Relaxed structures: SrCu2O2

In SrCu2O2, every Sr atom was replaced by Ca or Pb. Each began in the structure of SrCu2O2, and the atoms and the lattice relaxed within its symmetry.

SrCu2O2 (I41/amd), relaxed in PBEsol+U (SIESTA):
{"group": "I4_1/amd", "origin": 2, "cell": {"a": 5.384, "c": 9.878}, "sites": [["Cu", "8d", 0, 0, 0.5], ["O", "8e", 0, 0.25, 0.1209], ["Sr", "4a", 0, 0.25, 0.875]]}

CaCu2O2 (I41/amd), relaxed in r2SCAN (VASP):
{"group": "I4_1/amd", "origin": 2, "cell": {"a": 5.241, "c": 9.547}, "sites": [["Ca", "4a", 0, 0.25, 0.875], ["Cu", "8d", 0, 0, 0.5], ["O", "8e", 0, 0.25, 0.1137]]}

CaCu2O2 (I41/amd), relaxed in PBEsol+U (SIESTA):
{"group": "I4_1/amd", "origin": 2, "cell": {"a": 5.163, "c": 9.587}, "sites": [["Ca", "4a", 0, 0.25, 0.875], ["Cu", "8d", 0, 0, 0.5], ["O", "8e", 0, 0.25, 0.11]]}

PbCu2O2 (I41/amd), unstable to distortion according to a learned potential, relaxed in r2SCAN (VASP):
{"group": "I4_1/amd", "origin": 2, "cell": {"a": 5.5, "c": 9.926}, "sites": [["Cu", "8d", 0, 0, 0.5], ["O", "8e", 0, 0.25, 0.128], ["Pb", "4a", 0, 0.25, 0.875]]}

PbCu2O2 (I41/amd), unstable to distortion according to a learned potential, relaxed in PBEsol+U (SIESTA):
{"group": "I4_1/amd", "origin": 2, "cell": {"a": 5.386, "c": 10.081}, "sites": [["Cu", "8d", 0, 0, 0.5], ["O", "8e", 0, 0.25, 0.1242], ["Pb", "4a", 0, 0.25, 0.875]]}

CaCu2O2 (I41/amd), held on the lattice of SrCu2O2, relaxed in r2SCAN (VASP):
{"group": "I4_1/amd", "origin": 2, "cell": {"a": 5.456, "c": 9.843}, "sites": [["Ca", "4a", 0, 0.25, 0.875], ["Cu", "8d", 0, 0, 0.5], ["O", "8e", 0, 0.25, 0.1195]]}

CaCu2O2 (I41/amd), held on the lattice of SrCu2O2, relaxed in PBEsol (VASP):
{"group": "I4_1/amd", "origin": 2, "cell": {"a": 5.419, "c": 9.779}, "sites": [["Ca", "4a", 0, 0.25, 0.875], ["Cu", "8d", 0, 0, 0.5], ["O", "8e", 0, 0.25, 0.119]]}

CaCu2O2 (I41/amd), held on the lattice of SrCu2O2, relaxed in PBEsol+U (SIESTA):
{"group": "I4_1/amd", "origin": 2, "cell": {"a": 5.384, "c": 9.877}, "sites": [["Ca", "4a", 0, 0.25, 0.875], ["Cu", "8d", 0, 0, 0.5], ["O", "8e", 0, 0.25, 0.1156]]}
